Relaxed structures: Ga2AlSb3

In Ga2AlSb3, one Sb atom in 24 (next to 2 Al and 2 Ga) was replaced by P or Sn. All runs used one cell of 48 atoms, in which the atoms and the lattice relaxed.

Ga2AlSb3 (Cmc21), relaxed in r2SCAN+D3(BJ) (our DFT code):
{"group": "Cmc2_1", "cell": {"a": 12.945, "b": 7.457, "c": 7.106}, "sites": [["Al", "4a", 0, 0.1666, 0.0006], ["Ga", "8b", 0.167, 0.3341, 0.5006], ["Sb", "4a", 0, 0.169, 0.3755], ["Sb", "8b", 0.1674, 0.3335, 0.8737]]}

Ga2AlSb3 (Cmc21), relaxed in HSE12 (our DFT code):
{"group": "Cmc2_1", "cell": {"a": 12.978, "b": 7.493, "c": 7.129}, "sites": [["Al", "4a", 0, 0.1668, 0.0004], ["Ga", "8b", 0.167, 0.3337, 0.5004], ["Sb", "4a", 0, 0.1682, 0.3754], ["Sb", "8b", 0.1673, 0.3338, 0.874]]}

Ga2AlSb3 (Cmc21), relaxed in LDA (CP2K):
{"group": "Cmc2_1", "cell": {"a": 12.854, "b": 7.4, "c": 7.052}, "sites": [["Al", "4a", 0, 0.1669, 0.0004], ["Ga", "8b", 0.1671, 0.3337, 0.5005], ["Sb", "4a", 0, 0.1687, 0.3755], ["Sb", "8b", 0.1674, 0.3338, 0.8739]]}

P substituting for Sb (next to 2 Al and 2 Ga) in Ga2AlSb3 (Cmc21), 1 in 24, relaxed in r2SCAN (our DFT code):
48
Lattice="0 7.4586 7.1084 0 -7.458 7.1078 12.9508 0 0" pbc="T T T"
Sb 6.475 2.508 2.602
Sb 0 -1.27 2.657
Sb 4.343 -1.251 2.72
Sb 8.608 -1.251 2.72
Sb 2.17 2.483 2.653
Sb 10.781 2.483 2.653
Ga 4.335 1.257 3.543
Ga 8.616 1.257 3.543
Ga 2.166 -2.495 3.557
Ga 10.785 -2.495 3.557
Al 0 1.235 3.551
Al 6.475 -2.479 3.798
Sb 0 -6.219 6.216
Sb 4.34 -6.178 6.213
Sb 8.61 -6.178 6.213
Sb 2.206 -2.49 6.211
P 6.475 -2.468 6.231
Sb 10.745 -2.49 6.211
Sb 4.361 1.204 6.206
Sb 8.59 1.204 6.206
Sb 0 1.268 6.218
Sb 2.214 4.973 6.211
Sb 6.475 4.994 6.238
Sb 10.737 4.973 6.211
Al 6.475 -4.759 7.022
Ga 4.474 -1.329 7.035
Ga 8.477 -1.329 7.035
Ga 2.163 -4.976 7.102
Ga 10.788 -4.976 7.102
Al 0 -1.238 7.112
Ga 2.196 2.466 7.102
Ga 10.755 2.466 7.102
Al 0 6.179 7.094
Al 6.475 2.51 7.163
Ga 4.351 6.25 7.16
Ga 8.6 6.25 7.16
Sb 4.339 -1.254 9.713
Sb 8.612 -1.254 9.713
Sb 0 -1.267 9.781
Sb 2.178 2.482 9.757
Sb 6.475 2.516 9.843
Sb 10.773 2.482 9.757
Ga 2.187 -2.488 10.65
Ga 10.764 -2.488 10.65
Al 6.475 -2.487 10.687
Al 0 1.243 10.655
Ga 4.319 1.221 10.658
Ga 8.631 1.221 10.658

P substituting for Sb (next to 2 Al and 2 Ga) in Ga2AlSb3 (Cmc21), 1 in 24, relaxed in PBEsol (our DFT code):
48
Lattice="0 7.4303 7.0769 0 -7.4297 7.0763 12.9117 0 0" pbc="T T T"
Sb 0 -1.27 2.644
Sb 2.165 2.473 2.641
Sb 6.456 2.494 2.586
Sb 10.747 2.473 2.641
Sb 4.33 -1.248 2.711
Sb 8.582 -1.248 2.711
Ga 2.158 -2.487 3.541
Ga 10.753 -2.487 3.541
Al 0 1.228 3.534
Ga 4.323 1.253 3.526
Ga 8.589 1.253 3.526
Al 6.456 -2.469 3.786
Sb 0 -6.195 6.19
Sb 4.326 -6.155 6.186
Sb 8.585 -6.155 6.186
Sb 2.201 -2.478 6.185
P 6.456 -2.452 6.209
Sb 10.711 -2.478 6.185
Sb 4.348 1.199 6.178
Sb 8.563 1.199 6.178
Sb 0 1.27 6.193
Sb 2.215 4.954 6.183
Sb 6.456 4.978 6.213
Sb 10.697 4.954 6.183
Al 6.456 -4.738 6.984
Ga 4.462 -1.323 7
Ga 8.45 -1.323 7
Ga 2.155 -4.957 7.069
Ga 10.756 -4.957 7.069
Al 0 -1.23 7.081
Ga 2.193 2.457 7.069
Al 6.456 2.502 7.137
Ga 10.719 2.457 7.069
Al 0 6.151 7.056
Ga 4.339 6.229 7.132
Ga 8.573 6.229 7.132
Sb 0 -1.266 9.742
Sb 4.325 -1.251 9.665
Sb 8.587 -1.251 9.665
Sb 2.175 2.473 9.713
Sb 10.737 2.473 9.713
Sb 6.456 2.505 9.809
Ga 2.182 -2.479 10.602
Al 6.456 -2.48 10.638
Ga 10.729 -2.479 10.602
Al 0 1.24 10.604
Ga 4.305 1.211 10.611
Ga 8.606 1.211 10.611

P substituting for Sb (next to 2 Al and 2 Ga) in Ga2AlSb3 (Cmc21), 1 in 24, relaxed in r2SCAN+D3(BJ) (our DFT code):
48
Lattice="0 7.419 7.0726 0 -7.4185 7.0721 12.8834 0 0" pbc="T T T"
Sb 0 -1.264 2.643
Sb 2.159 2.469 2.64
Sb 6.442 2.493 2.586
Sb 10.725 2.469 2.64
Sb 4.321 -1.245 2.706
Sb 8.562 -1.245 2.706
Ga 2.154 -2.482 3.54
Ga 10.729 -2.482 3.54
Al 0 1.228 3.534
Ga 4.313 1.251 3.525
Ga 8.571 1.251 3.525
Al 6.442 -2.466 3.781
Sb 0 -6.187 6.184
Sb 4.318 -6.145 6.181
Sb 8.565 -6.145 6.181
Sb 2.194 -2.475 6.18
P 6.442 -2.454 6.201
Sb 10.689 -2.475 6.18
Sb 4.338 1.197 6.174
Sb 8.545 1.197 6.174
Sb 0 1.263 6.187
Sb 2.205 4.947 6.179
Sb 10.679 4.947 6.179
Sb 6.442 4.969 6.206
Al 6.442 -4.733 6.985
Ga 4.451 -1.322 6.999
Ga 8.433 -1.322 6.999
Ga 2.151 -4.95 7.067
Ga 10.733 -4.95 7.067
Al 0 -1.231 7.077
Ga 2.186 2.453 7.066
Al 6.442 2.498 7.129
Ga 10.698 2.453 7.066
Al 0 6.145 7.056
Ga 4.328 6.218 7.126
Ga 8.555 6.218 7.126
Sb 0 -1.261 9.732
Sb 4.316 -1.247 9.662
Sb 8.568 -1.247 9.662
Sb 2.167 2.469 9.707
Sb 10.716 2.469 9.707
Sb 6.442 2.503 9.795
Ga 2.176 -2.475 10.597
Al 6.442 -2.474 10.633
Ga 10.707 -2.475 10.597
Al 0 1.237 10.601
Ga 4.297 1.213 10.605
Ga 8.587 1.213 10.605

P substituting for Sb (next to 2 Al and 2 Ga) in Ga2AlSb3 (Cmc21), 1 in 24, relaxed in HSE06 (our DFT code):
48
Lattice="0 7.4708 7.109 0 -7.4701 7.1083 12.9449 0 0" pbc="T T T"
Sb 6.472 2.518 2.6
Sb 0 -1.265 2.655
Sb 4.344 -1.251 2.722
Sb 8.601 -1.251 2.722
Sb 2.166 2.489 2.655
Sb 10.779 2.489 2.655
Ga 4.334 1.262 3.543
Ga 8.611 1.262 3.543
Ga 2.163 -2.496 3.557
Ga 10.781 -2.496 3.557
Al 0 1.238 3.551
Al 6.472 -2.483 3.794
Sb 0 -6.235 6.214
Sb 4.342 -6.19 6.215
Sb 8.603 -6.19 6.215
Sb 2.201 -2.495 6.214
P 6.472 -2.478 6.229
Sb 10.744 -2.495 6.214
Sb 4.361 1.205 6.209
Sb 8.584 1.205 6.209
Sb 0 1.263 6.216
Sb 2.209 4.98 6.214
Sb 6.472 4.996 6.237
Sb 10.735 4.98 6.214
Al 6.472 -4.77 7.021
Ga 4.471 -1.334 7.035
Ga 8.474 -1.334 7.035
Ga 2.161 -4.988 7.102
Ga 10.784 -4.988 7.102
Al 0 -1.242 7.111
Ga 2.193 2.467 7.101
Ga 10.752 2.467 7.101
Al 0 6.19 7.093
Al 6.472 2.513 7.162
Ga 4.349 6.257 7.16
Ga 8.596 6.257 7.16
Sb 4.34 -1.255 9.716
Sb 8.605 -1.255 9.716
Sb 0 -1.262 9.779
Sb 2.174 2.488 9.76
Sb 6.472 2.525 9.842
Sb 10.771 2.488 9.76
Ga 2.185 -2.489 10.65
Al 6.472 -2.49 10.687
Ga 10.76 -2.489 10.65
Al 0 1.246 10.654
Ga 4.318 1.225 10.658
Ga 8.627 1.225 10.658

P substituting for Sb (next to 2 Al and 2 Ga) in Ga2AlSb3 (Cmc21), 1 in 24, relaxed in HSE12 (our DFT code):
48
Lattice="0 7.4552 7.0949 0 -7.4546 7.0943 12.9173 0 0" pbc="T T T"
Sb 2.162 2.484 2.65
Sb 6.459 2.512 2.597
Sb 10.755 2.484 2.65
Sb 0 -1.264 2.651
Sb 4.333 -1.248 2.716
Sb 8.584 -1.248 2.716
Ga 2.159 -2.491 3.55
Ga 10.758 -2.491 3.55
Al 0 1.236 3.544
Ga 4.324 1.26 3.536
Ga 8.593 1.26 3.536
Al 6.459 -2.477 3.786
Sb 0 -6.221 6.203
Sb 4.331 -6.178 6.202
Sb 8.586 -6.178 6.202
Sb 2.198 -2.49 6.201
P 6.459 -2.472 6.218
Sb 10.72 -2.49 6.201
Sb 4.35 1.202 6.196
Sb 8.567 1.202 6.196
Sb 0 1.261 6.205
Sb 2.205 4.969 6.201
Sb 6.459 4.987 6.226
Sb 10.712 4.969 6.201
Al 6.459 -4.761 7.009
Ga 4.461 -1.33 7.022
Ga 8.456 -1.33 7.022
Ga 2.156 -4.977 7.088
Ga 10.761 -4.977 7.088
Al 0 -1.24 7.097
Ga 2.188 2.462 7.087
Al 6.459 2.507 7.148
Ga 10.729 2.462 7.087
Al 0 6.176 7.079
Ga 4.339 6.244 7.146
Ga 8.578 6.244 7.146
Sb 4.33 -1.252 9.697
Sb 8.587 -1.252 9.697
Sb 2.17 2.483 9.74
Sb 10.747 2.483 9.74
Sb 0 -1.261 9.761
Sb 6.459 2.518 9.823
Ga 2.18 -2.484 10.629
Ga 10.737 -2.484 10.629
Al 0 1.244 10.633
Ga 4.309 1.222 10.637
Ga 8.609 1.222 10.637
Al 6.459 -2.484 10.666

P substituting for Sb (next to 2 Al and 2 Ga) in Ga2AlSb3 (Cmc21), 1 in 24, relaxed in LDA (CP2K):
48
Lattice="0 7.3632 7.0187 0 -7.363 7.0184 12.7954 0 0" pbc="T T T"
Sb 0 -1.253 2.621
Sb 2.143 2.451 2.621
Sb 6.398 2.476 2.568
Sb 10.652 2.451 2.621
Sb 4.291 -1.234 2.688
Sb 8.504 -1.234 2.688
Ga 2.139 -2.461 3.513
Ga 10.657 -2.461 3.513
Al 0 1.22 3.505
Ga 4.283 1.243 3.499
Ga 8.513 1.243 3.499
Al 6.398 -2.446 3.745
Sb 0 -6.144 6.137
Sb 4.288 -6.101 6.134
Sb 8.507 -6.101 6.134
Sb 2.179 -2.458 6.135
Sb 10.617 -2.458 6.135
Sb 4.309 1.188 6.13
Sb 8.486 1.188 6.13
Sb 0 1.252 6.139
Sb 2.19 4.909 6.133
Sb 10.605 4.909 6.133
P 6.398 -2.437 6.153
Sb 6.398 4.928 6.158
Al 6.398 -4.705 6.932
Ga 4.419 -1.312 6.946
Ga 8.376 -1.312 6.946
Ga 2.136 -4.915 7.013
Ga 10.659 -4.915 7.013
Al 0 -1.222 7.022
Ga 2.17 2.434 7.012
Ga 10.625 2.434 7.012
Al 0 6.095 7
Al 6.398 2.477 7.073
Ga 4.3 6.17 7.072
Ga 8.495 6.17 7.072
Sb 4.286 -1.239 9.589
Sb 8.509 -1.239 9.589
Sb 2.151 2.452 9.635
Sb 10.644 2.452 9.635
Sb 0 -1.249 9.658
Sb 6.398 2.484 9.721
Ga 2.16 -2.455 10.516
Al 6.398 -2.454 10.55
Ga 10.635 -2.455 10.516
Al 0 1.229 10.519
Ga 4.266 1.204 10.523
Ga 8.53 1.204 10.523

Sn substituting for Sb (next to 2 Al and 2 Ga) in Ga2AlSb3 (Cmc21), 1 in 24, relaxed in r2SCAN (our DFT code):
48
Lattice="0 7.4944 7.1496 0 -7.4845 7.1392 13.0199 0 0" pbc="T T T"
Sb 0 -1.26 2.687
Sb 4.334 -1.245 2.654
Sb 8.686 -1.245 2.654
Sb 2.184 2.503 2.668
Sb 6.51 2.474 2.699
Sb 10.836 2.503 2.668
Ga 2.18 -2.49 3.585
Al 6.51 -2.495 3.589
Ga 10.84 -2.49 3.585
Ga 4.333 1.241 3.589
Ga 8.687 1.241 3.589
Al 0 1.259 3.579
Sb 4.337 -6.24 6.243
Sb 8.683 -6.24 6.243
Sn 6.51 -2.493 6.233
Sb 2.17 4.995 6.244
Sb 10.85 4.995 6.244
Sb 0 -6.212 6.252
Sb 2.187 -2.475 6.25
Sb 10.833 -2.475 6.25
Sb 4.313 1.236 6.252
Sb 8.707 1.236 6.252
Sb 0 1.27 6.261
Sb 6.51 5.013 6.257
Ga 2.18 -4.973 7.136
Ga 10.84 -4.973 7.136
Al 0 -1.251 7.145
Ga 4.391 -1.279 7.136
Ga 8.628 -1.279 7.136
Al 6.51 2.477 7.129
Ga 4.324 6.244 7.145
Ga 8.696 6.244 7.145
Al 6.51 -4.979 7.158
Ga 2.175 2.508 7.154
Ga 10.845 2.508 7.154
Al 0 6.256 7.158
Sb 0 -1.257 9.826
Sb 4.321 -1.23 9.807
Sb 8.699 -1.23 9.807
Sb 2.183 2.512 9.822
Sb 6.51 2.489 9.805
Sb 10.837 2.512 9.822
Ga 2.177 -2.489 10.72
Al 6.51 -2.478 10.714
Ga 10.843 -2.489 10.72
Al 0 1.26 10.722
Ga 4.343 1.255 10.728
Ga 8.677 1.255 10.728

Sn substituting for Sb (next to 2 Al and 2 Ga) in Ga2AlSb3 (Cmc21), 1 in 24, relaxed in PBEsol (our DFT code):
48
Lattice="0 7.4659 7.1173 0 -7.4549 7.1057 12.9805 0 0" pbc="T T T"
Sb 4.32 -1.241 2.64
Sb 8.66 -1.241 2.64
Sb 0 -1.259 2.679
Sb 2.179 2.493 2.655
Sb 6.49 2.46 2.692
Sb 10.801 2.493 2.655
Ga 2.175 -2.48 3.569
Al 6.49 -2.487 3.569
Ga 10.806 -2.48 3.569
Ga 4.318 1.234 3.573
Ga 8.662 1.234 3.573
Al 0 1.254 3.562
Sb 0 -6.181 6.225
Sb 4.324 -6.214 6.215
Sb 8.656 -6.214 6.215
Sb 2.184 -2.463 6.222
Sn 6.49 -2.481 6.204
Sb 10.796 -2.463 6.222
Sb 4.295 1.23 6.224
Sb 8.685 1.23 6.224
Sb 0 1.27 6.236
Sb 2.163 4.977 6.215
Sb 6.49 4.998 6.231
Sb 10.817 4.977 6.215
Ga 2.175 -4.952 7.101
Al 6.49 -4.957 7.127
Ga 10.806 -4.952 7.101
Ga 4.379 -1.273 7.104
Ga 8.601 -1.273 7.104
Al 0 -1.246 7.109
Ga 2.168 2.5 7.123
Al 6.49 2.467 7.089
Ga 10.812 2.5 7.123
Al 0 6.235 7.125
Ga 4.31 6.22 7.11
Ga 8.671 6.22 7.11
Sb 0 -1.256 9.782
Sb 4.305 -1.223 9.762
Sb 8.676 -1.223 9.762
Sb 2.179 2.503 9.778
Sb 6.49 2.477 9.757
Sb 10.802 2.503 9.778
Ga 2.171 -2.481 10.67
Al 6.49 -2.467 10.662
Ga 10.81 -2.481 10.67
Al 0 1.254 10.671
Ga 4.331 1.252 10.679
Ga 8.649 1.252 10.679

Sn substituting for Sb (next to 2 Al and 2 Ga) in Ga2AlSb3 (Cmc21), 1 in 24, relaxed in r2SCAN+D3(BJ) (our DFT code):
48
Lattice="0 7.4541 7.1136 0 -7.444 7.103 12.9525 0 0" pbc="T T T"
Sb 4.312 -1.239 2.64
Sb 8.641 -1.239 2.64
Sb 0 -1.254 2.674
Sb 2.173 2.489 2.654
Sb 6.476 2.46 2.686
Sb 10.78 2.489 2.654
Ga 2.169 -2.476 3.568
Al 6.476 -2.482 3.57
Ga 10.783 -2.476 3.568
Ga 4.31 1.234 3.571
Ga 8.643 1.234 3.571
Al 0 1.252 3.561
Sb 0 -6.176 6.221
Sb 4.315 -6.206 6.211
Sb 8.637 -6.206 6.211
Sb 2.176 -2.461 6.218
Sn 6.476 -2.479 6.202
Sb 10.777 -2.461 6.218
Sb 4.29 1.229 6.22
Sb 8.663 1.229 6.22
Sb 0 1.264 6.23
Sb 2.158 4.969 6.212
Sb 6.476 4.987 6.225
Sb 10.794 4.969 6.212
Al 6.476 -4.951 7.122
Ga 2.169 -4.946 7.1
Ga 10.783 -4.946 7.1
Ga 4.368 -1.271 7.101
Ga 8.585 -1.271 7.101
Al 0 -1.244 7.109
Ga 2.164 2.495 7.119
Al 6.476 2.463 7.092
Ga 10.789 2.495 7.119
Al 0 6.223 7.123
Ga 4.302 6.21 7.109
Ga 8.651 6.21 7.109
Sb 0 -1.251 9.776
Sb 4.298 -1.222 9.757
Sb 8.655 -1.222 9.757
Sb 2.172 2.498 9.772
Sb 6.476 2.476 9.754
Sb 10.78 2.498 9.772
Ga 2.166 -2.476 10.666
Al 6.476 -2.464 10.659
Ga 10.787 -2.476 10.666
Ga 4.321 1.249 10.674
Ga 8.632 1.249 10.674
Al 0 1.253 10.668

Sn substituting for Sb (next to 2 Al and 2 Ga) in Ga2AlSb3 (Cmc21), 1 in 24, relaxed in HSE06 (our DFT code):
48
Lattice="0 7.5008 7.1574 0 -7.4993 7.1557 13.0024 0 0" pbc="T T T"
Sb 0 -1.258 2.69
Sb 4.331 -1.248 2.656
Sb 8.671 -1.248 2.656
Sb 2.178 2.505 2.671
Sb 6.501 2.479 2.7
Sb 10.825 2.505 2.671
Ga 2.178 -2.493 3.593
Al 6.501 -2.499 3.596
Ga 10.824 -2.493 3.593
Ga 4.328 1.241 3.596
Ga 8.674 1.241 3.596
Al 0 1.259 3.585
Sn 6.501 -2.508 6.238
Sb 4.336 -6.254 6.256
Sb 8.666 -6.254 6.256
Sb 0 -6.232 6.263
Sb 2.181 -2.485 6.261
Sb 10.821 -2.485 6.261
Sb 4.31 1.234 6.261
Sb 8.692 1.234 6.261
Sb 0 1.261 6.266
Sb 2.163 4.996 6.251
Sb 6.501 5.011 6.26
Sb 10.84 4.996 6.251
Al 6.501 2.481 7.14
Ga 2.177 -4.988 7.153
Al 6.501 -4.986 7.177
Ga 10.825 -4.988 7.153
Al 0 -1.256 7.159
Ga 4.384 -1.28 7.156
Ga 8.618 -1.28 7.156
Ga 2.17 2.505 7.168
Ga 10.832 2.505 7.168
Ga 4.319 6.249 7.153
Ga 8.683 6.249 7.153
Al 0 6.259 7.17
Sb 0 -1.257 9.838
Sb 4.318 -1.237 9.829
Sb 8.684 -1.237 9.829
Sb 2.177 2.509 9.837
Sb 6.501 2.494 9.813
Sb 10.825 2.509 9.837
Ga 2.173 -2.498 10.741
Al 6.501 -2.491 10.736
Ga 10.83 -2.498 10.741
Al 0 1.256 10.742
Ga 4.341 1.254 10.747
Ga 8.661 1.254 10.747

Sn substituting for Sb (next to 2 Al and 2 Ga) in Ga2AlSb3 (Cmc21), 1 in 24, relaxed in LDA (CP2K):
48
Lattice="0 7.3957 7.0567 0 -7.3859 7.0463 12.8594 0 0" pbc="T T T"
Sb 4.284 -1.23 2.622
Sb 8.575 -1.23 2.622
Sb 2.157 2.47 2.633
Sb 10.703 2.47 2.633
Sb 0 -1.243 2.652
Sb 6.43 2.443 2.662
Ga 2.154 -2.455 3.538
Ga 10.705 -2.455 3.538
Al 0 1.243 3.531
Ga 4.279 1.226 3.542
Ga 8.58 1.226 3.542
Al 6.43 -2.461 3.552
Sb 4.288 -6.157 6.164
Sb 8.571 -6.157 6.164
Sb 0 -6.13 6.17
Sn 6.43 -2.458 6.154
Sb 2.163 -2.442 6.17
Sb 10.697 -2.442 6.17
Sb 4.26 1.217 6.172
Sb 8.599 1.217 6.172
Sb 0 1.252 6.18
Sb 2.143 4.929 6.163
Sb 6.43 4.946 6.176
Sb 10.716 4.929 6.163
Ga 2.155 -4.91 7.042
Ga 10.705 -4.91 7.042
Ga 4.342 -1.265 7.04
Ga 8.517 -1.265 7.04
Al 0 -1.237 7.049
Al 6.43 2.443 7.034
Al 6.43 -4.902 7.062
Ga 2.148 2.473 7.062
Ga 10.711 2.473 7.062
Al 0 6.172 7.064
Ga 4.271 6.16 7.053
Ga 8.588 6.16 7.053
Sb 0 -1.24 9.697
Sb 4.269 -1.213 9.678
Sb 8.59 -1.213 9.678
Sb 2.156 2.479 9.695
Sb 6.43 2.46 9.677
Sb 10.703 2.479 9.695
Ga 2.151 -2.455 10.58
Ga 10.708 -2.455 10.58
Al 6.43 -2.444 10.574
Al 0 1.244 10.581
Ga 4.29 1.241 10.589
Ga 8.569 1.241 10.589
